Relaxed structures: Ta3Cr

Films of Ta3Cr with (110) faces were cut to different thicknesses. Each has the bulk's composition, and bare surfaces. The in-plane lattice was held at the bulk's, and all atoms relaxed.

The (110) surface of Ta3Cr (P4/mmm), 4.5 Å film, relaxed in r2SCAN:
8
Lattice="6.5885 0 0 0 4.4643 0 0 0 15.2257" pbc="T T F"
Ta 1.789 0 6.59
Ta 4.799 0 6.59
Ta 0 2.232 6.567
Cr 3.294 2.232 6.679
Cr 3.294 0 8.547
Ta 1.789 2.232 8.636
Ta 4.799 2.232 8.636
Ta 0 0 8.659

The (110) surface of Ta3Cr (P4/mmm), 4.5 Å film, relaxed in PBEsol:
8
Lattice="6.4758 0 0 0 4.4518 0 0 0 15.2257" pbc="T T F"
Ta 1.739 0 6.588
Ta 4.737 0 6.588
Ta 0 2.226 6.553
Cr 3.238 2.226 6.693
Cr 3.238 0 8.532
Ta 1.739 2.226 8.638
Ta 4.737 2.226 8.638
Ta 0 0 8.673

The (110) surface of Ta3Cr (P4/mmm), 6.7 Å film, relaxed in r2SCAN:
12
Lattice="6.5885 0 0 0 4.4643 0 0 0 17.4515" pbc="T T F"
Ta 1.81 0 6.545
Ta 4.778 0 6.545
Ta 0 2.232 6.516
Cr 3.294 2.232 6.65
Ta 0 0 8.726
Cr 3.294 0 8.726
Ta 1.746 2.232 8.726
Ta 4.842 2.232 8.726
Cr 3.294 2.232 10.801
Ta 1.81 0 10.907
Ta 4.778 0 10.907
Ta 0 2.232 10.936

The (110) surface of Ta3Cr (P4/mmm), 6.7 Å film, relaxed in PBEsol:
12
Lattice="6.4758 0 0 0 4.4518 0 0 0 17.4515" pbc="T T F"
Ta 1.764 0 6.547
Ta 4.712 0 6.547
Ta 0 2.226 6.514
Cr 3.238 2.226 6.671
Ta 0 0 8.726
Cr 3.238 0 8.726
Ta 1.7 2.226 8.726
Ta 4.776 2.226 8.726
Cr 3.238 2.226 10.781
Ta 1.764 0 10.904
Ta 4.712 0 10.904
Ta 0 2.226 10.938

The (110) surface of Ta3Cr (P4/mmm), 8.9 Å film, relaxed in r2SCAN:
16
Lattice="6.5885 0 0 0 4.4643 0 0 0 19.6772" pbc="T T F"
Ta 1.82 0 6.58
Ta 4.769 0 6.58
Ta 0 2.232 6.58
Cr 3.294 2.232 6.673
Ta 0 0 8.685
Cr 3.294 0 8.701
Ta 1.769 2.232 8.72
Ta 4.819 2.232 8.72
Ta 1.769 0 10.957
Ta 4.819 0 10.957
Ta 0 2.232 10.992
Cr 3.294 2.232 10.976
Cr 3.294 0 13.004
Ta 0 0 13.097
Ta 1.82 2.232 13.097
Ta 4.769 2.232 13.097

The (110) surface of Ta3Cr (P4/mmm), 8.9 Å film, relaxed in PBEsol:
16
Lattice="6.4758 0 0 0 4.4518 0 0 0 19.6772" pbc="T T F"
Ta 1.766 0 6.581
Ta 4.71 0 6.581
Ta 0 2.226 6.565
Cr 3.238 2.226 6.698
Ta 0 0 8.691
Cr 3.238 0 8.698
Ta 1.723 2.226 8.724
Ta 4.753 2.226 8.724
Ta 1.723 0 10.953
Ta 4.753 0 10.953
Ta 0 2.226 10.986
Cr 3.238 2.226 10.98
Cr 3.238 0 12.979
Ta 0 0 13.112
Ta 1.766 2.226 13.096
Ta 4.71 2.226 13.096
